Relaxed structures: Cu3Ag

In Cu3Ag, every Ag atom was replaced by Li, Mg or Au. Each began in the structure of Cu3Ag, and the atoms and the lattice relaxed within its symmetry.

Cu3Ag (Pm-3m), relaxed in r2SCAN-L (VASP):
{"group": "Pm-3m", "cell": {"a": 3.759}, "sites": [["Ag", "1a", 0, 0, 0], ["Cu", "3c", 0, 0.5, 0.5]]}

Cu3Ag (Pm-3m), relaxed in HSE03 (VASP):
{"group": "Pm-3m", "cell": {"a": 3.78}, "sites": [["Ag", "1a", 0, 0, 0], ["Cu", "3c", 0, 0.5, 0.5]]}

Cu3Li (Pm-3m), relaxed in r2SCAN-L (VASP):
{"group": "Pm-3m", "cell": {"a": 3.617}, "sites": [["Cu", "3c", 0, 0.5, 0.5], ["Li", "1a", 0, 0, 0]]}

Cu3Mg (Pm-3m), relaxed in optB86b-vdW (VASP):
{"group": "Pm-3m", "cell": {"a": 3.745}, "sites": [["Cu", "3c", 0, 0.5, 0.5], ["Mg", "1a", 0, 0, 0]]}

Cu3Mg (Pm-3m), relaxed in r2SCAN (VASP):
{"group": "Pm-3m", "cell": {"a": 3.727}, "sites": [["Cu", "3c", 0, 0.5, 0.5], ["Mg", "1a", 0, 0, 0]]}

Cu3Mg (Pm-3m), relaxed in r2SCAN-L (VASP):
{"group": "Pm-3m", "cell": {"a": 3.743}, "sites": [["Cu", "3c", 0, 0.5, 0.5], ["Mg", "1a", 0, 0, 0]]}

Cu3Mg (Pm-3m), relaxed in HSE03 (VASP):
{"group": "Pm-3m", "cell": {"a": 3.781}, "sites": [["Cu", "3c", 0, 0.5, 0.5], ["Mg", "1a", 0, 0, 0]]}

Cu3Mg (Pm-3m), relaxed in HSE06 (VASP):
{"group": "Pm-3m", "cell": {"a": 3.781}, "sites": [["Cu", "3c", 0, 0.5, 0.5], ["Mg", "1a", 0, 0, 0]]}

Cu3Mg (Pm-3m), relaxed in LDA (SIESTA):
{"group": "Pm-3m", "cell": {"a": 3.647}, "sites": [["Cu", "3c", 0, 0.5, 0.5], ["Mg", "1a", 0, 0, 0]]}

Cu3Au (Pm-3m), relaxed in optB86b-vdW (VASP):
{"group": "Pm-3m", "cell": {"a": 3.75}, "sites": [["Au", "1a", 0, 0, 0], ["Cu", "3c", 0, 0.5, 0.5]]}

Cu3Au (Pm-3m), relaxed in r2SCAN-L (VASP):
{"group": "Pm-3m", "cell": {"a": 3.768}, "sites": [["Au", "1a", 0, 0, 0], ["Cu", "3c", 0, 0.5, 0.5]]}

Cu3Mg (Pm-3m), held on the lattice of Cu3Ag, relaxed in PBEsol (GPAW):
{"group": "Pm-3m", "cell": {"a": 3.715}, "sites": [["Cu", "3c", 0, 0.5, 0.5], ["Mg", "1a", 0, 0, 0]]}

Cu3Mg (Pm-3m), held on the lattice of Cu3Ag, relaxed in optB86b-vdW (VASP):
{"group": "Pm-3m", "cell": {"a": 3.742}, "sites": [["Cu", "3c", 0, 0.5, 0.5], ["Mg", "1a", 0, 0, 0]]}

Cu3Mg (Pm-3m), held on the lattice of Cu3Ag, relaxed in r2SCAN (VASP):
{"group": "Pm-3m", "cell": {"a": 3.731}, "sites": [["Cu", "3c", 0, 0.5, 0.5], ["Mg", "1a", 0, 0, 0]]}

Cu3Mg (Pm-3m), held on the lattice of Cu3Ag, relaxed in r2SCAN-L (VASP):
{"group": "Pm-3m", "cell": {"a": 3.759}, "sites": [["Cu", "3c", 0, 0.5, 0.5], ["Mg", "1a", 0, 0, 0]]}

Cu3Mg (Pm-3m), held on the lattice of Cu3Ag, relaxed in HSE06 (VASP):
{"group": "Pm-3m", "cell": {"a": 3.778}, "sites": [["Cu", "3c", 0, 0.5, 0.5], ["Mg", "1a", 0, 0, 0]]}

Cu3Mg (Pm-3m), held on the lattice of Cu3Ag, relaxed in LDA (SIESTA):
{"group": "Pm-3m", "cell": {"a": 3.654}, "sites": [["Cu", "3c", 0, 0.5, 0.5], ["Mg", "1a", 0, 0, 0]]}
